Relaxed structures: Ga4N3As

In Ga4N3As, a fraction x of the Ga atoms was replaced by Al. Every composition used one cell of 8 atoms with 4 of these sites, and the atoms and the lattice relaxed.

Ga4N3As (Cm), relaxed in vdW-DF3-opt2 (Quantum ESPRESSO):
{"group": "Cm", "cell": {"a": 12.699, "b": 3.378, "c": 5.935, "beta": 117.41}, "sites": [["As", "2a", 0.0665, 0, 0.3972], ["Ga", "2a", 0.0007, 0, 0.7006], ["Ga", "2a", 0.2474, 0.5, 0.0846], ["Ga", "2a", 0.2727, 0, 0.5963], ["Ga", "2a", 0.476, 0, 0.1093], ["N", "2a", 0.0609, 0.5, 0.9015], ["N", "2a", 0.3016, 0, 0.9675], ["N", "2a", 0.3242, 0.5, 0.493]]}

Ga4N3As (Cm), relaxed in r2SCAN+SOC (our DFT code):
{"group": "Cm", "cell": {"a": 12.574, "b": 3.376, "c": 5.882, "beta": 117.39}, "sites": [["As", "2a", 0.0659, 0, 0.395], ["Ga", "2a", 0.0008, 0, 0.7], ["Ga", "2a", 0.2475, 0.5, 0.0846], ["Ga", "2a", 0.2723, 0, 0.5967], ["Ga", "2a", 0.4771, 0, 0.1113], ["N", "2a", 0.0608, 0.5, 0.8999], ["N", "2a", 0.3019, 0, 0.9687], ["N", "2a", 0.3238, 0.5, 0.4937]]}

Ga4N3As (Cm), relaxed in HSE06 (our DFT code):
{"group": "Cm", "cell": {"a": 12.551, "b": 3.386, "c": 5.876, "beta": 117.38}, "sites": [["As", "2a", 0.0657, 0, 0.3941], ["Ga", "2a", 0.0011, 0, 0.7007], ["Ga", "2a", 0.2474, 0.5, 0.0844], ["Ga", "2a", 0.2725, 0, 0.5965], ["Ga", "2a", 0.4771, 0, 0.1122], ["N", "2a", 0.0607, 0.5, 0.8996], ["N", "2a", 0.3016, 0, 0.9687], ["N", "2a", 0.3238, 0.5, 0.4938]]}

Ga4N3As (Cm), relaxed in HISS (our DFT code):
{"group": "Cm", "cell": {"a": 12.457, "b": 3.364, "c": 5.829, "beta": 117.41}, "sites": [["As", "2a", 0.4344, 0.5, 0.6061], ["Ga", "2a", 0.0226, 0.5, 0.8869], ["Ga", "2a", 0.2277, 0.5, 0.4038], ["Ga", "2a", 0.2528, 0, 0.9159], ["Ga", "2a", 0.4987, 0.5, 0.2995], ["N", "2a", 0.1763, 0, 0.5065], ["N", "2a", 0.1982, 0.5, 0.031], ["N", "2a", 0.4394, 0, 0.1003]]}

Al2Ga2N3As (Cm), relaxed in r2SCAN (our DFT code):
{"group": "Cm", "cell": {"a": 12.383, "b": 3.347, "c": 5.819, "beta": 117.69}, "sites": [["Al", "2a", 0.0014, 0, 0.293], ["Al", "2a", 0.2482, 0.5, 0.4123], ["As", "2a", 0.0645, 0, 0.7316], ["Ga", "2a", 0.2725, 0, 0.9522], ["Ga", "2a", 0.4762, 0, 0.8426], ["N", "2a", 0.062, 0.5, 0.2297], ["N", "2a", 0.2976, 0, 0.6232], ["N", "2a", 0.3276, 0.5, 0.1653]]}

Al2Ga2N3As (Cm), relaxed in PBEsol (our DFT code):
{"group": "Cm", "cell": {"a": 12.396, "b": 3.335, "c": 5.825, "beta": 117.57}, "sites": [["Al", "2a", 0.0015, 0, 0.2908], ["Al", "2a", 0.2483, 0.5, 0.4125], ["As", "2a", 0.0648, 0, 0.7301], ["Ga", "2a", 0.273, 0, 0.954], ["Ga", "2a", 0.4749, 0, 0.8427], ["N", "2a", 0.0627, 0.5, 0.2289], ["N", "2a", 0.2969, 0, 0.6239], ["N", "2a", 0.3279, 0.5, 0.1671]]}

Al2Ga2N3As (Cm), relaxed in vdW-DF3-opt2 (Quantum ESPRESSO):
{"group": "Cm", "cell": {"a": 12.457, "b": 3.349, "c": 5.863, "beta": 117.44}, "sites": [["Al", "2a", 0.0015, 0, 0.2913], ["Al", "2a", 0.2482, 0.5, 0.4124], ["As", "2a", 0.0649, 0, 0.7294], ["Ga", "2a", 0.2727, 0, 0.9543], ["Ga", "2a", 0.4749, 0, 0.8427], ["N", "2a", 0.0628, 0.5, 0.2293], ["N", "2a", 0.2968, 0, 0.6221], ["N", "2a", 0.3283, 0.5, 0.1686]]}

Al2Ga2N3As (Cm), relaxed in r2SCAN+SOC (our DFT code):
{"group": "Cm", "cell": {"a": 12.383, "b": 3.348, "c": 5.817, "beta": 117.69}, "sites": [["Al", "2a", 0.0014, 0, 0.2931], ["Al", "2a", 0.2482, 0.5, 0.4123], ["As", "2a", 0.0645, 0, 0.7317], ["Ga", "2a", 0.2725, 0, 0.9521], ["Ga", "2a", 0.4762, 0, 0.8427], ["N", "2a", 0.0619, 0.5, 0.2298], ["N", "2a", 0.2976, 0, 0.6232], ["N", "2a", 0.3276, 0.5, 0.1653]]}

Al2Ga2N3As (Cm), relaxed in HSE06 (our DFT code):
{"group": "Cm", "cell": {"a": 12.385, "b": 3.348, "c": 5.818, "beta": 117.79}, "sites": [["Al", "2a", 0.0017, 0, 0.2931], ["Al", "2a", 0.2481, 0.5, 0.4125], ["As", "2a", 0.0646, 0, 0.7316], ["Ga", "2a", 0.273, 0, 0.9536], ["Ga", "2a", 0.4758, 0, 0.8418], ["N", "2a", 0.0616, 0.5, 0.2286], ["N", "2a", 0.2973, 0, 0.6235], ["N", "2a", 0.3279, 0.5, 0.1654]]}

Al2Ga2N3As (Cm), relaxed in HISS (our DFT code):
{"group": "Cm", "cell": {"a": 12.327, "b": 3.33, "c": 5.786, "beta": 117.85}, "sites": [["Al", "2a", 0.0015, 0, 0.2935], ["Al", "2a", 0.248, 0.5, 0.4128], ["As", "2a", 0.0647, 0, 0.7321], ["Ga", "2a", 0.2729, 0, 0.9528], ["Ga", "2a", 0.4763, 0, 0.8419], ["N", "2a", 0.0612, 0.5, 0.2276], ["N", "2a", 0.2982, 0, 0.6256], ["N", "2a", 0.3274, 0.5, 0.1637]]}

Al2Ga2N3As (Cm), relaxed in LDA (CP2K):
{"group": "Cm", "cell": {"a": 12.307, "b": 3.312, "c": 5.786, "beta": 117.47}, "sites": [["Al", "2a", 0.0015, 0, 0.2911], ["Al", "2a", 0.2484, 0.5, 0.4129], ["As", "2a", 0.0645, 0, 0.7289], ["Ga", "2a", 0.2725, 0, 0.9536], ["Ga", "2a", 0.4752, 0, 0.843], ["N", "2a", 0.0627, 0.5, 0.2295], ["N", "2a", 0.2969, 0, 0.6236], ["N", "2a", 0.3282, 0.5, 0.1675]]}

Al3GaN3As (Cm), relaxed in r2SCAN (our DFT code):
{"group": "Cm", "cell": {"a": 12.325, "b": 3.334, "c": 5.757, "beta": 117.25}, "sites": [["Al", "2a", 0.2223, 0.5, 0.3969], ["Al", "2a", 0.2539, 0, 0.9175], ["Al", "2a", 0.4995, 0.5, 0.2952], ["As", "2a", 0.4321, 0.5, 0.6052], ["Ga", "2a", 0.024, 0.5, 0.8879], ["N", "2a", 0.1748, 0, 0.5006], ["N", "2a", 0.2038, 0.5, 0.0357], ["N", "2a", 0.4396, 0, 0.111]]}

Al3GaN3As (Cm), relaxed in PBEsol (our DFT code):
{"group": "Cm", "cell": {"a": 12.354, "b": 3.326, "c": 5.757, "beta": 117.24}, "sites": [["Al", "2a", 0.0007, 0, 0.7065], ["Al", "2a", 0.2461, 0.5, 0.0837], ["Al", "2a", 0.2785, 0, 0.6029], ["As", "2a", 0.0685, 0, 0.3961], ["Ga", "2a", 0.4745, 0, 0.1098], ["N", "2a", 0.0607, 0.5, 0.8904], ["N", "2a", 0.2955, 0, 0.9633], ["N", "2a", 0.3254, 0.5, 0.4974]]}

Al3GaN3As (Cm), relaxed in HSE06 (our DFT code):
{"group": "Cm", "cell": {"a": 12.301, "b": 3.333, "c": 5.753, "beta": 117.13}, "sites": [["Al", "2a", 0.0009, 0, 0.7052], ["Al", "2a", 0.2456, 0.5, 0.0819], ["Al", "2a", 0.2783, 0, 0.6031], ["As", "2a", 0.0683, 0, 0.395], ["Ga", "2a", 0.4754, 0, 0.1121], ["N", "2a", 0.06, 0.5, 0.8891], ["N", "2a", 0.296, 0, 0.964], ["N", "2a", 0.3256, 0.5, 0.4996]]}

Al4N3As (Cm), relaxed in r2SCAN+SOC (our DFT code):
{"group": "Cm", "cell": {"a": 12.169, "b": 3.329, "c": 5.757, "beta": 116.82}, "sites": [["Al", "2a", 0.0008, 0, 0.7037], ["Al", "2a", 0.2475, 0.5, 0.0855], ["Al", "2a", 0.2764, 0, 0.6011], ["Al", "2a", 0.4756, 0, 0.1071], ["As", "2a", 0.0664, 0, 0.3919], ["N", "2a", 0.0579, 0.5, 0.8945], ["N", "2a", 0.3008, 0, 0.9682], ["N", "2a", 0.3246, 0.5, 0.498]]}

Al4N3As (Cm), relaxed in HISS (our DFT code):
{"group": "Cm", "cell": {"a": 12.098, "b": 3.312, "c": 5.728, "beta": 116.83}, "sites": [["Al", "2a", 0.001, 0, 0.704], ["Al", "2a", 0.2474, 0.5, 0.0854], ["Al", "2a", 0.2769, 0, 0.6009], ["Al", "2a", 0.4753, 0, 0.1073], ["As", "2a", 0.0665, 0, 0.3918], ["N", "2a", 0.0574, 0.5, 0.8948], ["N", "2a", 0.3007, 0, 0.9679], ["N", "2a", 0.3248, 0.5, 0.498]]}
